Relaxed structures: LiYbS2

In LiYbS2, one S atom in 14 was replaced by Cl or Te. All runs used one cell of 28 atoms, in which the atoms and the lattice relaxed.

LiYbS2 (R-3m), relaxed in r2SCAN:
{"group": "R-3m", "cell": {"a": 3.858, "c": 18.29}, "sites": [["Li", "3a", 0, 0, 0], ["S", "6c", 0, 0, 0.2497], ["Yb", "3b", 0, 0, 0.5]]}

LiYbS2 (R-3m), relaxed in PBEsol:
{"group": "R-3m", "cell": {"a": 3.809, "c": 18.012}, "sites": [["Li", "3a", 0, 0, 0], ["S", "6c", 0, 0, 0.2508], ["Yb", "3b", 0, 0, 0.5]]}

Cl substituting for S in LiYbS2 (R-3m), 1 in 14, relaxed in r2SCAN:
{"group": "R3", "cell": {"a": 10.232, "c": 18.366}, "sites": [["Cl", "3a", 0, 0, 0.2493], ["Li", "3a", 0, 0, 0.9998], ["Li", "9b", 0.0452, 0.8097, 0.6659], ["Li", "9b", 0.1235, 0.4083, 0.0049], ["S", "3a", 0, 0, 0.7505], ["S", "9b", 0.0483, 0.8088, 0.9164], ["S", "9b", 0.0507, 0.8127, 0.4152], ["S", "9b", 0.1427, 0.4279, 0.2492], ["S", "9b", 0.145, 0.43, 0.7512], ["Yb", "3a", 0, 0, 0.4993], ["Yb", "9b", 0.0491, 0.8036, 0.164], ["Yb", "9b", 0.1428, 0.4292, 0.5002]]}

Cl substituting for S in LiYbS2 (R-3m), 1 in 14, relaxed in PBEsol:
{"group": "R3", "cell": {"a": 10.104, "c": 18.086}, "sites": [["Cl", "3a", 0, 0, 0.2505], ["Li", "3a", 0, 0, 0.9993], ["Li", "9b", 0.0466, 0.8101, 0.666], ["Li", "9b", 0.1273, 0.411, 0.0049], ["S", "3a", 0, 0, 0.7495], ["S", "9b", 0.048, 0.8087, 0.9173], ["S", "9b", 0.0505, 0.8129, 0.4141], ["S", "9b", 0.1426, 0.4279, 0.2502], ["S", "9b", 0.1451, 0.4299, 0.7501], ["Yb", "3a", 0, 0, 0.4995], ["Yb", "9b", 0.0492, 0.8041, 0.1641], ["Yb", "9b", 0.1427, 0.4291, 0.5001]]}

Te substituting for S in LiYbS2 (R-3m), 1 in 14, relaxed in r2SCAN:
{"group": "R3", "cell": {"a": 10.298, "c": 18.509}, "sites": [["Li", "3a", 0, 0, 0.9993], ["Li", "9b", 0.0508, 0.275, 0.6659], ["Li", "9b", 0.1427, 0.7081, 0.0014], ["S", "3a", 0, 0, 0.2495], ["S", "9b", 0.0466, 0.2367, 0.4183], ["S", "9b", 0.0488, 0.2354, 0.9144], ["S", "9b", 0.142, 0.7127, 0.7514], ["S", "9b", 0.1462, 0.7195, 0.25], ["Te", "3a", 0, 0, 0.7347], ["Yb", "3a", 0, 0, 0.501], ["Yb", "9b", 0.0451, 0.236, 0.1668], ["Yb", "9b", 0.1341, 0.7167, 0.5035]]}

Te substituting for S in LiYbS2 (R-3m), 1 in 14, relaxed in PBEsol:
{"group": "R3", "cell": {"a": 10.163, "c": 18.212}, "sites": [["Li", "3a", 0, 0, 0.0001], ["Li", "9b", 0.0437, 0.8097, 0.6654], ["Li", "9b", 0.1123, 0.3927, 0.0017], ["S", "3a", 0, 0, 0.7492], ["S", "9b", 0.0458, 0.808, 0.916], ["S", "9b", 0.0525, 0.8141, 0.4149], ["S", "9b", 0.1426, 0.4292, 0.2495], ["S", "9b", 0.1479, 0.4316, 0.7514], ["Te", "3a", 0, 0, 0.2666], ["Yb", "3a", 0, 0, 0.4999], ["Yb", "9b", 0.0507, 0.8009, 0.1629], ["Yb", "9b", 0.1422, 0.4305, 0.4996]]}
